Computed properties of KRbGd2Se2S2 (P2/m)

KRbGd2Se2S2 was built from CsGdS2 (R-3m) by making a 1 + 1 superlattice of S and Se (11-20) planes, then replacing Cs by Rb, then making a 1 + 1 superlattice of Rb and K (100) planes (on the ordered crystal's own axes).

How was it computed?
PBEsol: plane-wave DFT (our DFT code), gave the structure
HSE06: hybrid DFT (our DFT code), at the PBEsol geometry

Computing times, on virtual CPUs of a shared AMD EPYC server
Method | k-points | One run
PBEsol (our DFT code) | 6×4×4 | 1.8 min on 1 CPU
r2SCAN (VASP) | 6×4×4 | not given
MGGAC (VASP) | 6×4×4 | not given
HSE06 (our DFT code) | 4×2×2 | 75 s on 2 CPUs
LC-ωPBE (our DFT code) | 4×2×2 | 2.4 min on 2 CPUs
One run is the wall time to compute the 8-atom cell from scratch, at fixed geometry with those k-points, plus any analysis of its bands, orbitals and charges, which differs between methods.

The formation energy's elemental references include the S8 molecule. PBEsol: Without U the 4f levels lie too near the Fermi level. HSE06: An open 4f shell can settle in one of several states, which need not be the lowest. Bulk KRbGd2Se2S2 (1 + 1 superlattice) was computed with parallel spins. At its relaxed geometry under PBEsol, the lower of two antiparallel starts ends within 15 meV per magnetic atom, so the true order is left open.

Where are the atoms?
The crystal is monoclinic, P2/m (No. 10), with a = 7.152 Å, b = 4.134 Å, c = 7.930 Å, β = 106.9°. Its sites are Se 2m (0.231, 0, 0.708); S 2n (0.270, 1/2, 0.309); K 1a (0, 0, 0); Rb 1e (1/2, 1/2, 0); Gd 1g (1/2, 0, 1/2), 1f (0, 1/2, 1/2).

What is known of its stability?
At 0 K, PBEsol finds no imaginary vibration at the zone centre.

What does the calculation predict?
Property | PBEsol | HSE06
Band gap (eV) | 1.49 | 2.54
Formation energy (eV/atom) | −1.822 | n/a
Spin moment per atom (μB) | 1.75 | 1.75
Volume per atom (Å³) | 28.04 | n/a

In PBEsol the valence edge is mainly Se p and S p; the conduction edge is mainly Gd f. LC-ωPBE typically makes a semiconductor's gap 4.5 eV too wide. The hybrid LC-ωPBE in our DFT code disagrees on the band gap, giving 7.21 eV.